Relaxed structures: MgRuRhSi

Films of MgRuRhSi with (110) faces were cut to different thicknesses. Each has the bulk's composition, and bare surfaces. The in-plane lattice was held at the bulk's, and all atoms relaxed.

MgRuRhSi (F-43m), relaxed in PBEsol:
{"group": "F-43m", "cell": {"a": 5.929}, "sites": [["Mg", "4a", 0, 0, 0], ["Rh", "4d", 0.25, 0.25, 0.75], ["Ru", "4c", 0.25, 0.25, 0.25], ["Si", "4b", 0, 0, 0.5]]}

The (110) surface of MgRuRhSi (F-43m), 6.3 Å film, relaxed in r2SCAN:
12
Lattice="5.9408 0 0 0 4.2008 0 0 0 17.192" pbc="T T F"
Mg 2.946 2.1 6.075
Rh 1.435 0 6.589
Ru 4.508 0 6.595
Si 5.928 2.1 6.66
Mg 0.013 0 8.596
Si 2.996 0 8.596
Ru 1.578 2.1 8.596
Rh 4.396 2.1 8.596
Si 5.928 2.1 10.532
Rh 1.435 0 10.603
Ru 4.508 0 10.597
Mg 2.946 2.1 11.117

The (110) surface of MgRuRhSi (F-43m), 6.3 Å film, relaxed in PBEsol:
12
Lattice="5.929 0 0 0 4.1924 0 0 0 17.192" pbc="T T F"
Mg 2.938 2.096 6.034
Rh 1.435 0 6.598
Ru 4.495 0 6.601
Si 5.917 2.096 6.665
Mg 0.013 0 8.596
Si 2.988 0 8.596
Ru 1.586 2.096 8.596
Rh 4.381 2.096 8.596
Si 5.917 2.096 10.527
Rh 1.435 0 10.594
Ru 4.495 0 10.591
Mg 2.938 2.096 11.158

The (110) surface of MgRuRhSi (F-43m), 8.4 Å film, relaxed in r2SCAN:
16
Lattice="5.9408 0 0 0 4.2008 0 0 0 19.2879" pbc="T T F"
Mg 2.949 2.1 6.067
Rh 1.418 0 6.566
Ru 4.508 0 6.591
Si 5.904 2.1 6.636
Ru 1.543 2.1 8.544
Mg 0.008 0 8.647
Si 2.986 0 8.562
Rh 4.448 2.1 8.606
Mg 2.978 2.1 10.64
Rh 1.477 0 10.682
Ru 4.514 0 10.744
Si 0.015 2.1 10.726
Si 2.933 0 12.652
Ru 1.538 2.1 12.697
Rh 4.388 2.1 12.722
Mg 5.919 0 13.221

The (110) surface of MgRuRhSi (F-43m), 8.4 Å film, relaxed in PBEsol:
16
Lattice="5.929 0 0 0 4.1924 0 0 0 19.2879" pbc="T T F"
Mg 2.941 2.096 6.024
Rh 1.413 0 6.578
Ru 4.495 0 6.604
Si 5.893 2.096 6.633
Ru 1.548 2.096 8.537
Si 2.98 0 8.573
Rh 4.437 2.096 8.604
Mg 0.009 0 8.656
Mg 2.973 2.096 10.632
Rh 1.473 0 10.684
Si 0.015 2.096 10.715
Ru 4.512 0 10.751
Si 2.928 0 12.655
Ru 1.531 2.096 12.684
Rh 4.378 2.096 12.71
Mg 5.906 0 13.264

The (110) surface of MgRuRhSi (F-43m), 10.5 Å film, relaxed in r2SCAN:
20
Lattice="5.9408 0 0 0 4.2008 0 0 0 21.3839" pbc="T T F"
Mg 2.951 2.1 6.088
Rh 1.422 0 6.571
Ru 4.526 0 6.573
Si 5.91 2.1 6.651
Si 2.987 0 8.528
Ru 1.536 2.1 8.559
Rh 4.431 2.1 8.596
Mg 0.008 0 8.66
Rh 1.505 0 10.692
Ru 4.432 0 10.692
Si 0.001 2.1 10.692
Mg 2.959 2.1 10.692
Mg 0.008 0 12.724
Ru 1.536 2.1 12.824
Rh 4.431 2.1 12.788
Si 2.987 0 12.855
Si 5.91 2.1 14.733
Rh 1.422 0 14.812
Ru 4.526 0 14.811
Mg 2.951 2.1 15.296

The (110) surface of MgRuRhSi (F-43m), 10.5 Å film, relaxed in PBEsol:
20
Lattice="5.929 0 0 0 4.1924 0 0 0 21.3839" pbc="T T F"
Mg 2.944 2.096 6.048
Rh 1.419 0 6.588
Ru 4.515 0 6.587
Si 5.898 2.096 6.651
Si 2.981 0 8.537
Ru 1.539 2.096 8.556
Rh 4.419 2.096 8.599
Mg 0.009 0 8.669
Rh 1.504 0 10.692
Ru 4.421 0 10.692
Si 0 2.096 10.692
Mg 2.951 2.096 10.692
Mg 0.009 0 12.715
Si 2.981 0 12.847
Ru 1.539 2.096 12.828
Rh 4.419 2.096 12.785
Si 5.898 2.096 14.733
Rh 1.419 0 14.796
Ru 4.515 0 14.797
Mg 2.944 2.096 15.336

The (110) surface of MgRuRhSi (F-43m), 12.6 Å film, relaxed in r2SCAN:
24
Lattice="5.9408 0 0 0 4.2008 0 0 0 23.4799" pbc="T T F"
Mg 2.945 2.1 6.073
Rh 1.419 0 6.568
Ru 4.521 0 6.574
Si 5.913 2.1 6.648
Si 2.983 0 8.539
Ru 1.54 2.1 8.557
Rh 4.426 2.1 8.592
Mg 0.008 0 8.655
Rh 1.499 0 10.693
Ru 4.445 0 10.696
Si 0.007 2.1 10.662
Mg 2.968 2.1 10.702
Si 2.977 0 12.818
Mg 5.938 0 12.778
Ru 1.475 2.1 12.784
Rh 4.469 2.1 12.787
Mg 2.979 2.1 14.825
Rh 1.456 0 14.888
Ru 4.51 0 14.923
Si 0.012 2.1 14.941
Si 2.943 0 16.832
Ru 1.551 2.1 16.906
Rh 4.39 2.1 16.912
Mg 5.915 0 17.407

The (110) surface of MgRuRhSi (F-43m), 12.6 Å film, relaxed in PBEsol:
24
Lattice="5.929 0 0 0 4.1924 0 0 0 23.4799" pbc="T T F"
Mg 2.938 2.096 6.036
Rh 1.416 0 6.586
Ru 4.51 0 6.591
Si 5.902 2.096 6.649
Si 2.977 0 8.552
Ru 1.544 2.096 8.555
Rh 4.415 2.096 8.594
Mg 0.009 0 8.667
Rh 1.496 0 10.698
Ru 4.435 0 10.701
Si 0.007 2.096 10.66
Mg 2.961 2.096 10.701
Si 2.971 0 12.82
Mg 5.925 0 12.779
Ru 1.47 2.096 12.779
Rh 4.461 2.096 12.782
Mg 2.973 2.096 14.813
Rh 1.451 0 14.886
Ru 4.508 0 14.925
Si 0.013 2.096 14.928
Si 2.938 0 16.831
Ru 1.545 2.096 16.889
Rh 4.38 2.096 16.894
Mg 5.903 0 17.444
